Tetragonal Cr6RuIrN2 from first principles

The starting structure is that of Cr3IrN (Pm-3m), with half of the Ir replaced by Ru in one ordered arrangement.

Method
PBE: plane-wave DFT (VASP), gave the structure
MACE-MPA-0: machine-learned potential, relaxed for itself

Computing times, on virtual CPUs of a shared server
Method | k-points | One run
PBE (VASP) | 8×8×4 | 3.6 min on 2 CPUs
r2SCAN (VASP) | 8×8×4 | 9.5 min on 2 CPUs
MACE-MPA-0 | n/a | under 1 s on 1 CPU
One run is the wall time to compute the 10-atom cell from scratch, at fixed geometry with those k-points, plus any analysis of its bands, orbitals and charges, which differs between methods.

A machine-learned potential finds that this structure, once disturbed, distorts and gains at least 6 meV per atom. The density of states is a broadened average over interpolated bands, and can be 20% or more from the value at the Fermi level itself. The properties listed below are for a state with no moment on Cr.

Structure
The crystal is tetragonal (P4/mmm). Its primitive cell in POSCAR format:
Cr6RuIrN2
1.0
-3.8081 0 0
0 -3.8081 0
0 0 7.6187
N Cr Ru Ir
2 6 1 1
Direct
0.5 0.5 0.2506
0.5 0.5 0.7494
0.5 0 0.2505
0.5 0.5 0
0 0.5 0.2505
0.5 0 0.7495
0.5 0.5 0.5
0 0.5 0.7495
0 0 0.5
0 0 0

Properties
Method | Formation energy (eV/atom) | Volume per atom (Å³) | Bulk modulus (GPa) | Density of states at E_F (states/eV per atom)
PBE | −0.234 | 11.05 | n/a | 1.28
MACE-MPA-0 | −0.260 | 10.81 | 244 | n/a

It has no band gap in PBE, and the states at the Fermi level are mainly Cr d.

Stability
At 0 K, MACE-MPA-0 finds a vibration that is very soft or unstable.